Relaxed structures: Hf2Ta3V2C7

Biaxial strain was applied to Hf2Ta3V2C7 in the (0001) plane. Positive strain is tensile. The atoms and the rest of the lattice relaxed, so that the only stress is the imposed one.

Hf2Ta3V2C7 (R3m), -1.2% biaxial strain in the (0001) plane, relaxed in PBEsol (Quantum ESPRESSO):
{"group": "R3m", "cell": {"a": 3.091, "c": 53.344}, "sites": [["C", "3a", 0, 0, 0.0695], ["C", "3a", 0, 0, 0.2119], ["C", "3a", 0, 0, 0.36], ["C", "3a", 0, 0, 0.5024], ["C", "3a", 0, 0, 0.6452], ["C", "3a", 0, 0, 0.7842], ["C", "3a", 0, 0, 0.9267], ["Hf", "3a", 0, 0, 0.1439], ["Hf", "3a", 0, 0, 0.286], ["Ta", "3a", 0, 0, 0.0028], ["Ta", "3a", 0, 0, 0.4265], ["Ta", "3a", 0, 0, 0.569], ["V", "3a", 0, 0, 0.7148], ["V", "3a", 0, 0, 0.8574]]}

Hf2Ta3V2C7 (R3m), +1.2% biaxial strain in the (0001) plane, relaxed in PBEsol (Quantum ESPRESSO):
{"group": "R3m", "cell": {"a": 3.166, "c": 52.438}, "sites": [["C", "3a", 0, 0, 0.0697], ["C", "3a", 0, 0, 0.212], ["C", "3a", 0, 0, 0.3598], ["C", "3a", 0, 0, 0.5022], ["C", "3a", 0, 0, 0.6452], ["C", "3a", 0, 0, 0.7841], ["C", "3a", 0, 0, 0.9268], ["Hf", "3a", 0, 0, 0.1441], ["Hf", "3a", 0, 0, 0.2859], ["Ta", "3a", 0, 0, 0.0033], ["Ta", "3a", 0, 0, 0.4262], ["Ta", "3a", 0, 0, 0.5687], ["V", "3a", 0, 0, 0.7146], ["V", "3a", 0, 0, 0.8576]]}

Hf2Ta3V2C7 (R3m), +2.4% biaxial strain in the (0001) plane, relaxed in PBEsol (Quantum ESPRESSO):
{"group": "R3m", "cell": {"a": 3.204, "c": 52.017}, "sites": [["C", "3a", 0, 0, 0.0698], ["C", "3a", 0, 0, 0.212], ["C", "3a", 0, 0, 0.3598], ["C", "3a", 0, 0, 0.5021], ["C", "3a", 0, 0, 0.6452], ["C", "3a", 0, 0, 0.784], ["C", "3a", 0, 0, 0.9269], ["Hf", "3a", 0, 0, 0.1441], ["Hf", "3a", 0, 0, 0.2859], ["Ta", "3a", 0, 0, 0.0035], ["Ta", "3a", 0, 0, 0.426], ["Ta", "3a", 0, 0, 0.5686], ["V", "3a", 0, 0, 0.7144], ["V", "3a", 0, 0, 0.8577]]}

Hf2Ta3V2C7 (R3m), +2.4% biaxial strain in the (0001) plane, other dimensions held, relaxed in PBEsol (Quantum ESPRESSO):
{"group": "R3m", "cell": {"a": 3.204, "c": 52.872}, "sites": [["C", "3a", 0, 0, 0.0698], ["C", "3a", 0, 0, 0.2121], ["C", "3a", 0, 0, 0.3596], ["C", "3a", 0, 0, 0.5021], ["C", "3a", 0, 0, 0.6452], ["C", "3a", 0, 0, 0.784], ["C", "3a", 0, 0, 0.9268], ["Hf", "3a", 0, 0, 0.1441], ["Hf", "3a", 0, 0, 0.2859], ["Ta", "3a", 0, 0, 0.0033], ["Ta", "3a", 0, 0, 0.4261], ["Ta", "3a", 0, 0, 0.5686], ["V", "3a", 0, 0, 0.7145], ["V", "3a", 0, 0, 0.8577]]}
